Relaxed structures: CoNi3Al3

Films of CoNi3Al3 with (100) faces were cut to different thicknesses. Each has the bulk's composition, and bare surfaces. Indices refer to the conventional cell of the ordered crystal (Imm2). The in-plane lattice was held at the bulk's, and all atoms relaxed.

The (100) surface of CoNi3Al3 (Imm2), 4.0 Å film, spin-polarized, relaxed in r2SCAN:
21
Lattice="3.4463 0 0 0 18.1175 0 0 0 15.6472" pbc="T T F"
Al 1.723 6.515 6.397
Al 1.723 14.114 6.402
Al 1.723 1.366 6.526
Ni 1.723 3.938 6.587
Ni 1.723 11.63 6.633
Ni 1.723 16.816 6.627
Co 1.723 9.042 6.746
Co 0 0.027 7.824
Ni 0 2.53 7.824
Al 0 5.008 7.824
Ni 0 7.587 7.824
Al 0 10.47 7.824
Ni 0 13.088 7.824
Al 0 15.62 7.824
Co 1.723 9.042 8.901
Ni 1.723 11.63 9.014
Ni 1.723 16.816 9.02
Al 1.723 1.366 9.121
Ni 1.723 3.938 9.06
Al 1.723 6.515 9.25
Al 1.723 14.114 9.246

The (100) surface of CoNi3Al3 (Imm2), 4.0 Å film, spin-polarized, relaxed in PBEsol:
21
Lattice="3.494 0 0 0 17.841 0 0 0 15.6472" pbc="T T F"
Al 1.747 6.436 6.389
Al 1.747 13.916 6.387
Al 1.747 1.273 6.531
Ni 1.747 3.861 6.612
Ni 1.747 16.551 6.617
Co 1.747 8.92 6.748
Ni 1.747 11.475 6.65
Co 0 0.025 7.824
Ni 0 2.473 7.824
Al 0 4.93 7.824
Ni 0 7.49 7.824
Al 0 10.304 7.824
Ni 0 12.903 7.824
Al 0 15.423 7.824
Co 1.747 8.92 8.899
Ni 1.747 3.861 9.035
Ni 1.747 11.475 8.997
Ni 1.747 16.551 9.03
Al 1.747 1.273 9.117
Al 1.747 6.436 9.258
Al 1.747 13.916 9.26

The (100) surface of CoNi3Al3 (Imm2), 5.3 Å film, spin-polarized, relaxed in r2SCAN:
28
Lattice="3.4463 0 0 0 18.1175 0 0 0 16.9708" pbc="T T F"
Al 1.723 6.411 6.289
Al 1.723 14.192 6.422
Ni 1.723 3.876 6.604
Co 1.723 8.94 6.599
Ni 1.723 11.764 6.635
Al 1.723 1.334 6.656
Ni 1.723 16.889 6.8
Ni 0 7.56 7.62
Al 0 10.496 7.624
Al 0 4.973 7.721
Ni 0 13.112 7.755
Al 0 15.646 7.846
Ni 0 2.539 7.853
Co 0 0.031 7.992
Co 1.723 9.089 8.979
Al 1.723 6.587 9.125
Ni 1.723 11.597 9.118
Ni 1.723 4.054 9.216
Al 1.723 14.032 9.25
Al 1.723 1.438 9.347
Ni 1.723 16.619 9.35
Ni 0 7.83 10.171
Ni 0 2.705 10.336
Al 0 10.393 10.315
Ni 0 12.935 10.367
Co 0 17.999 10.372
Al 0 5.133 10.549
Al 0 15.47 10.682

The (100) surface of CoNi3Al3 (Imm2), 5.3 Å film, spin-polarized, relaxed in PBEsol:
28
Lattice="3.494 0 0 0 17.841 0 0 0 16.9708" pbc="T T F"
Al 1.747 6.417 6.384
Al 1.747 13.927 6.351
Al 1.747 1.272 6.645
Ni 1.747 3.838 6.691
Co 1.747 8.877 6.742
Ni 1.747 11.504 6.652
Ni 1.747 16.616 6.685
Al 0 10.266 7.654
Ni 0 12.89 7.723
Al 0 15.434 7.724
Al 0 4.928 7.78
Ni 0 7.487 7.761
Ni 0 2.482 7.859
Co 0 0.03 7.979
Co 1.747 8.951 8.992
Ni 1.747 11.402 9.112
Ni 1.747 3.969 9.248
Al 1.747 6.513 9.246
Al 1.747 13.848 9.191
Ni 1.747 16.407 9.21
Al 1.747 1.345 9.317
Co 0 17.798 10.229
Ni 0 2.584 10.319
Ni 0 7.695 10.286
Al 0 10.192 10.326
Ni 0 12.758 10.28
Al 0 5.007 10.62
Al 0 15.338 10.587

The (100) surface of CoNi3Al3 (Imm2), 6.6 Å film, spin-polarized, relaxed in PBEsol:
35
Lattice="3.494 0 0 0 17.841 0 0 0 18.2944" pbc="T T F"
Al 1.747 6.465 6.337
Al 1.747 13.896 6.333
Al 1.747 1.266 6.576
Ni 1.747 3.844 6.632
Ni 1.747 11.453 6.716
Ni 1.747 16.602 6.666
Co 1.747 8.917 6.834
Al 0 4.947 7.712
Ni 0 12.869 7.739
Al 0 15.419 7.701
Ni 0 2.496 7.829
Ni 0 7.533 7.774
Al 0 10.246 7.807
Co 0 0.032 7.927
Al 1.747 1.327 9.147
Ni 1.747 3.937 9.147
Al 1.747 6.509 9.147
Co 1.747 8.922 9.147
Ni 1.747 11.445 9.147
Al 1.747 13.842 9.147
Ni 1.747 16.426 9.147
Co 0 0.032 10.367
Ni 0 2.496 10.466
Ni 0 7.533 10.521
Al 0 10.246 10.487
Al 0 4.947 10.582
Ni 0 12.869 10.556
Al 0 15.419 10.593
Co 1.747 8.917 11.46
Ni 1.747 11.453 11.579
Ni 1.747 16.602 11.629
Al 1.747 1.266 11.718
Ni 1.747 3.844 11.663
Al 1.747 6.465 11.957
Al 1.747 13.896 11.962
